Relaxed structures: In2GaAlN4

In In2GaAlN4, every Al atom was replaced by B, Sc, Y or Sb. Each began in the structure of In2GaAlN4, and the atoms and the lattice relaxed within its symmetry.

In2GaAlN4 (Amm2), relaxed in r2SCAN (VASP):
{"group": "Amm2", "cell": {"a": 3.317, "b": 6.639, "c": 9.522}, "sites": [["Al", "2a", 0, 0, 0.5005], ["Ga", "2a", 0, 0, 0.9994], ["In", "4e", 0.5, 0.2493, 0.75], ["N", "2b", 0.5, 0, 0.1097], ["N", "2b", 0.5, 0, 0.6049], ["N", "4d", 0, 0.2439, 0.3927]]}

In2GaAlN4 (Amm2), relaxed in r2SCAN-L (VASP):
{"group": "Amm2", "cell": {"a": 3.322, "b": 6.646, "c": 9.557}, "sites": [["Al", "2a", 0, 0, 0.4998], ["Ga", "2a", 0, 0, 0.0003], ["In", "4e", 0.5, 0.2485, 0.7501], ["N", "2b", 0.5, 0, 0.1101], ["N", "2b", 0.5, 0, 0.6035], ["N", "4d", 0, 0.2439, 0.3931]]}

In2GaBN4 (Amm2), unstable to distortion according to a learned potential, relaxed in r2SCAN (VASP):
{"group": "Amm2", "cell": {"a": 3.22, "b": 6.308, "c": 9.314}, "sites": [["B", "2a", 0, 0, 0.4877], ["Ga", "2a", 0, 0, 0.0025], ["In", "4e", 0.5, 0.2472, 0.7517], ["N", "2b", 0.5, 0, 0.1084], ["N", "2b", 0.5, 0, 0.5916], ["N", "4d", 0, 0.2154, 0.4032]]}

In2GaBN4 (Amm2), unstable to distortion according to a learned potential, relaxed in PBEsol (VASP):
{"group": "Amm2", "cell": {"a": 3.195, "b": 6.291, "c": 9.306}, "sites": [["B", "2a", 0, 0, 0.489], ["Ga", "2a", 0, 0, 0.0023], ["In", "4e", 0.5, 0.2467, 0.7515], ["N", "2b", 0.5, 0, 0.109], ["N", "2b", 0.5, 0, 0.5897], ["N", "4d", 0, 0.2158, 0.4036]]}

In2GaBN4 (Amm2), unstable to distortion according to a learned potential, relaxed in r2SCAN-L (VASP):
{"group": "Amm2", "cell": {"a": 3.232, "b": 6.32, "c": 9.343}, "sites": [["B", "2a", 0, 0, 0.4873], ["Ga", "2a", 0, 0, 0.0031], ["In", "4e", 0.5, 0.2469, 0.7517], ["N", "2b", 0.5, 0, 0.1083], ["N", "2b", 0.5, 0, 0.5911], ["N", "4d", 0, 0.2149, 0.4034]]}

In2GaScN4 (Amm2), relaxed in r2SCAN (VASP):
{"group": "Amm2", "cell": {"a": 3.43, "b": 6.907, "c": 9.627}, "sites": [["Ga", "2a", 0, 0, 0.9977], ["In", "4e", 0.5, 0.2492, 0.75], ["N", "2b", 0.5, 0, 0.1109], ["N", "2b", 0.5, 0, 0.6192], ["N", "4d", 0, 0.2395, 0.8861], ["Sc", "2a", 0, 0, 0.4999]]}

In2GaScN4 (Amm2), relaxed in PBEsol (VASP):
{"group": "Amm2", "cell": {"a": 3.416, "b": 6.89, "c": 9.577}, "sites": [["Ga", "2a", 0, 0, 0.9978], ["In", "4e", 0.5, 0.2492, 0.7499], ["N", "2b", 0.5, 0, 0.111], ["N", "2b", 0.5, 0, 0.6186], ["N", "4d", 0, 0.2396, 0.8866], ["Sc", "2a", 0, 0, 0.4995]]}

In2GaScN4 (Amm2), relaxed in r2SCAN-L (VASP):
{"group": "Amm2", "cell": {"a": 3.434, "b": 6.914, "c": 9.65}, "sites": [["Ga", "2a", 0, 0, 0.9971], ["In", "4e", 0.5, 0.2496, 0.7501], ["N", "2b", 0.5, 0, 0.1102], ["N", "2b", 0.5, 0, 0.6188], ["N", "4d", 0, 0.2404, 0.8866], ["Sc", "2a", 0, 0, 0.5003]]}

In2GaYN4 (Amm2), relaxed in PBEsol (VASP):
{"group": "Amm2", "cell": {"a": 3.494, "b": 7.104, "c": 9.672}, "sites": [["Ga", "2a", 0, 0, 0.9966], ["In", "4e", 0.5, 0.2467, 0.7504], ["N", "2b", 0.5, 0, 0.1135], ["N", "2b", 0.5, 0, 0.6282], ["N", "4d", 0, 0.2278, 0.8822], ["Y", "2a", 0, 0, 0.4965]]}

In2GaYN4 (Amm2), relaxed in r2SCAN-L (VASP):
{"group": "Amm2", "cell": {"a": 3.517, "b": 7.136, "c": 9.741}, "sites": [["Ga", "2a", 0, 0, 0.9973], ["In", "4e", 0.5, 0.2458, 0.7505], ["N", "2b", 0.5, 0, 0.1138], ["N", "2b", 0.5, 0, 0.6272], ["N", "4d", 0, 0.2273, 0.8822], ["Y", "2a", 0, 0, 0.4962]]}

In2GaSbN4 (Amm2), relaxed in PBEsol (VASP):
{"group": "Amm2", "cell": {"a": 3.356, "b": 7.485, "c": 9.318}, "sites": [["Ga", "2a", 0, 0, 0.0083], ["In", "4e", 0.5, 0.2456, 0.7492], ["N", "2b", 0.5, 0, 0.1257], ["N", "2b", 0.5, 0, 0.6157], ["N", "4d", 0, 0.2123, 0.8921], ["Sb", "2a", 0, 0, 0.4677]]}

In2GaSbN4 (Amm2), relaxed in r2SCAN-L (VASP):
{"group": "Amm2", "cell": {"a": 3.374, "b": 7.578, "c": 9.303}, "sites": [["Ga", "2a", 0, 0, 0.0084], ["In", "4e", 0.5, 0.245, 0.7492], ["N", "2b", 0.5, 0, 0.1264], ["N", "2b", 0.5, 0, 0.6142], ["N", "4d", 0, 0.2114, 0.8928], ["Sb", "2a", 0, 0, 0.4671]]}

In2GaSbN4 (Amm2), held on the lattice of In2GaAlN4, relaxed in r2SCAN (VASP):
{"group": "Amm2", "cell": {"a": 3.317, "b": 6.639, "c": 9.521}, "sites": [["Ga", "2a", 0, 0, 0.0163], ["In", "4e", 0.5, 0.2468, 0.7541], ["N", "2b", 0.5, 0, 0.119], ["N", "2b", 0.5, 0, 0.6114], ["N", "4d", 0, 0.2094, 0.8868], ["Sb", "2a", 0, 0, 0.4715]]}

In2GaSbN4 (Amm2), held on the lattice of In2GaAlN4, relaxed in PBEsol (VASP):
{"group": "Amm2", "cell": {"a": 3.315, "b": 6.632, "c": 9.492}, "sites": [["Ga", "2a", 0, 0, 0.0163], ["In", "4e", 0.5, 0.2466, 0.7537], ["N", "2b", 0.5, 0, 0.119], ["N", "2b", 0.5, 0, 0.6119], ["N", "4d", 0, 0.2093, 0.8861], ["Sb", "2a", 0, 0, 0.4732]]}

In2GaSbN4 (Amm2), held on the lattice of In2GaAlN4, relaxed in r2SCAN-L (VASP):
{"group": "Amm2", "cell": {"a": 3.322, "b": 6.646, "c": 9.557}, "sites": [["Ga", "2a", 0, 0, 0.0162], ["In", "4e", 0.5, 0.247, 0.7539], ["N", "2b", 0.5, 0, 0.1187], ["N", "2b", 0.5, 0, 0.6115], ["N", "4d", 0, 0.2092, 0.8868], ["Sb", "2a", 0, 0, 0.4722]]}
